ZnSi5 (Cmmm)

This crystal was built from ZnGa5 (Cmmm) by replacing Ga by Si.

How was it computed?
Our DFT code relaxed the cell in r2SCAN, with our DFT code's soft PAW datasets, plane waves to 500 eV, Gaussian smearing of 0.1 eV. A copy was also relaxed with PBEsol (our DFT code).

Computing times, on virtual CPUs of a shared AMD EPYC server
Method | k-points | One run
r2SCAN (our DFT code) | 11×11×10 | 47 s on 1 CPU
r2SCAN (VASP) | 11×11×10 | not given
PBEsol (our DFT code) | 11×11×10 | 37 s on 1 CPU
r2SCAN+SOC (our DFT code) | 11×11×10 | 1.8 min on 1 CPU
HSE06 (our DFT code) | 9×9×8 | 55 s on 4 CPUs
One run is the wall time to compute the 6-atom cell from scratch, at fixed geometry with those k-points, plus any analysis of its bands, orbitals and charges, which differs between methods.

A machine-learned potential finds that this structure, once disturbed, distorts and gains at least 152 meV per atom. The density of states is a broadened average over interpolated bands, and can be 20% or more from the value at the Fermi level itself.

What does the calculation predict?
Property | r2SCAN | PBEsol
Formation energy (eV/atom) | 0.653 | 0.377
Volume per atom (Å³) | 14.52 | 14.49
Density of states at E_F (states/eV per atom) | 0.38 | 0.40
Highest phonon at Γ (cm⁻¹) | n/a | 277

It has no band gap in r2SCAN, and the states at the Fermi level are mainly Si p and Si s. It has none in HSE06 either. The machine-learned potential SevenNet-0 has no result, as it relaxes the crystal to another structure.

What is known of its stability?
At 0 K, PBEsol finds it unstable, with imaginary vibration at the zone centre (down to 102i cm⁻¹). In r2SCAN it is unstable against its elements.

Where are the atoms?
The crystal is orthorhombic (Cmmm). Its primitive cell in JSON:
{"lattice_angstrom": [[1.7244, -6.2527, 0.0], [1.7244, 6.2527, 0.0], [0.0, 0.0, 4.0388]], "species": ["Zn", "Si", "Si", "Si", "Si", "Si"], "fractional": [[0.0, 0.0, 0.0], [0.5, 0.5, 0.5], [0.6751, 0.3249, 0.0], [0.3249, 0.6751, 0.0], [0.8406, 0.1594, 0.5], [0.1594, 0.8406, 0.5]]}